Relaxed structures: Si5C3

Films of Si5C3 with (010) faces were cut to different thicknesses. Each has the bulk's composition, and bare surfaces. The in-plane lattice was held at the bulk's, and all atoms relaxed.

Si5C3 (Cm), relaxed in PBEsol (GPAW):
{"group": "Cm", "cell": {"a": 10.653, "b": 3.187, "c": 5.979, "beta": 98.54}, "sites": [["C", "2a", 0.1071, 0, 0.3377], ["C", "2a", 0.1846, 0, 0.1258], ["C", "2a", 0.4574, 0.5, 0.2931], ["Si", "2a", 0.1493, 0.5, 0.9305], ["Si", "2a", 0.1667, 0.5, 0.5187], ["Si", "2a", 0.3686, 0, 0.1649], ["Si", "2a", 0.3826, 0.5, 0.5576], ["Si", "2a", 0.4337, 0, 0.8217]]}

The (010) surface of Si5C3 (Cm), 4.8 Å film, relaxed in PBEsol (GPAW):
24
Lattice="5.9785 -0.0003 0 -1.5824 10.535 0 0 0 16.1825" pbc="T T F"
Si 1 0.986 5.84
Si 1.655 6.138 6.007
C 4.572 3.394 6.791
C 3.401 4.115 6.823
Si 1.455 8.37 6.792
Si -0.685 9.405 6.79
Si 4.964 1.538 6.888
C 3.199 5.558 6.943
C 3.939 0.337 8.091
Si 2.097 0.858 8.091
Si 2.152 3.257 8.091
Si -0.075 3.961 8.091
Si 0.445 6.323 8.091
Si 4.165 6.729 8.091
C 3.989 8.691 8.091
C 2.591 9.349 8.091
C 3.199 5.558 9.239
Si 4.964 1.538 9.295
C 4.572 3.394 9.392
C 3.401 4.115 9.359
Si 1.455 8.37 9.391
Si -0.685 9.405 9.392
Si 1.655 6.138 10.176
Si 1 0.986 10.343

The (010) surface of Si5C3 (Cm), 6.4 Å film, relaxed in PBEsol (GPAW):
32
Lattice="5.9785 -0.0003 0 -1.5824 10.535 0 0 0 17.7738" pbc="T T F"
Si 0.98 0.866 5.709
Si 1.705 6.286 5.935
C 4.546 3.312 6.738
Si 5.001 1.533 6.826
C 3.45 4.199 6.784
C 3.23 5.597 6.812
Si -0.715 9.433 6.927
Si 1.383 8.361 6.991
Si 2.26 0.997 7.835
Si 0.32 6.169 7.918
C 4.056 0.373 8.045
Si 2.252 3.336 7.98
Si -0.105 3.807 7.984
Si 4.036 6.69 8.111
C 3.964 8.683 8.14
C 2.586 9.367 8.156
C 4.755 3.415 9.633
C 3.377 4.1 9.617
Si 4.828 1.423 9.663
C 3.265 5.641 9.729
Si 1.461 8.603 9.794
Si -0.896 9.075 9.789
Si 1.112 0.902 9.856
Si 1.469 6.265 9.939
Si 2.174 3.094 10.783
Si 0.076 4.166 10.847
Si 4.21 6.8 10.948
C 4.021 0.33 10.962
C 3.754 8.579 11.036
C 2.658 9.466 10.99
Si 2.496 1.018 11.839
Si 0.189 6.134 12.065

The (010) surface of Si5C3 (Cm), 8.0 Å film, relaxed in PBEsol (GPAW) (doubtful: the cells may differ in a second way, such as a distortion that only some of them made, so their differences needn't come from the stated change):
40
Lattice="5.9785 -0.0003 0 -1.5824 10.535 0 0 0 19.365" pbc="T T F"
Si 0.918 0.853 5.631
Si 1.676 6.456 5.793
C 3.581 4.455 6.577
C 3.226 5.745 6.649
C 3.854 3.181 6.769
Si 5.058 1.701 6.897
Si -0.725 9.419 6.868
Si 1.391 8.428 6.962
Si 0.331 5.948 7.734
Si 2.213 0.945 7.769
C 4.052 0.44 8.058
Si 0.063 3.574 8.134
Si 4.102 6.654 8.061
C 3.988 8.631 8.098
C 2.616 9.397 8.105
Si 2.502 3.278 8.186
Si 0.938 0.765 9.683
Si 4.684 1.349 9.683
C 4.856 3.354 9.683
C 3.502 4.118 9.683
C 3.425 5.717 9.683
Si 1.602 6.315 9.683
Si 1.563 8.664 9.683
Si -0.888 9.033 9.683
Si 2.502 3.278 11.179
Si 0.063 3.574 11.231
C 4.052 0.44 11.307
Si 4.102 6.654 11.304
C 3.988 8.631 11.267
C 2.616 9.397 11.26
Si 2.213 0.945 11.596
Si 0.331 5.948 11.631
Si 1.391 8.428 12.403
Si 5.058 1.701 12.468
Si -0.725 9.419 12.497
C 3.854 3.181 12.596
C 3.226 5.745 12.716
C 3.581 4.455 12.788
Si 1.676 6.456 13.572
Si 0.918 0.853 13.734
